Sr4CuAuBi2 (P4/mmm)

Sr4CuAuBi2 was derived from Sr2AuBi (Fm-3m) by making a 1 + 1 superlattice of Au and Cu (001) planes.

The geometry is from HSE06 (VASP, 500 eV cutoff) under symmetry constraints. Single-point runs followed with rMGGAC (VASP). Values from the machine-learned potential PET-MAD-S 1.6+D3(BJ) and PBEsol (VASP) follow a separate relaxation.

Computing times, on virtual CPUs of a shared AMD EPYC server
Method | k-points | One run
HSE06 (VASP) | 3×3×2 | 5 min on 12 CPUs
PBEsol (VASP) | 4×4×3 | 2.2 min on 1 CPU
r2SCAN (VASP) | 4×4×3 | 3.2 min on 4 CPUs
rMGGAC (VASP) | 4×4×3 | 27 min on 6 CPUs
mBJ (VASP) | 4×4×3 | 23 min on 1 CPU
PET-MAD-S 1.6+D3(BJ) | n/a | under 1 s on 1 CPU
One run is the wall time to compute the 8-atom cell from scratch, at fixed geometry with those k-points, plus any analysis of its bands, orbitals and charges, which differs between methods. Semilocal runs correct the energies, forces and stresses of HSE06 (VASP) for a coarse k-mesh, and a single run's time leaves them out.

Spin-orbit coupling is left out of the properties listed below, though the crystal holds Bi. rMGGAC is the meta-GGA MGGAC with a revised correlation, which also depends on the kinetic energy density. The HSE06 k-mesh is coarse, which can put its gap about 0.05 eV off. A review of the runs doubts the band gap from rMGGAC (VASP), as the run may have ended in a false, metastable or unconverged electronic or spin state.

Property | Method and value
Band gap (eV) | HSE06 gives 0.18, rMGGAC gives 0.42, PBEsol gives 0.00
Formation energy (eV/atom) | HSE06 gives −0.737, PET-MAD-S 1.6+D3(BJ) gives −0.760, PBEsol gives −0.654
Volume per atom (Å³) | HSE06 gives 31.82, PET-MAD-S 1.6+D3(BJ) gives 30.83, PBEsol gives 30.16
Bulk modulus (GPa) | PET-MAD-S 1.6+D3(BJ) gives 34

The HSE06 gap is so narrow that the bands may be crossed or inverted.

At 0 K, PET-MAD-S 1.6+D3(BJ) finds no imaginary vibration in a supercell of 64 atoms.

The crystal is tetragonal (P4/mmm). Its primitive cell in extended XYZ format, in Å:
8
Lattice="0 -5.642 0 -5.642 0 0 0 0 -7.9979" pbc="T T T"
Sr -2.821 0 -5.994
Sr 0 -2.821 -2.004
Sr 0 -2.821 -5.994
Sr -2.821 0 -2.004
Cu 0 0 0
Au -2.821 -2.821 -3.999
Bi -2.821 -2.821 0
Bi 0 0 -3.999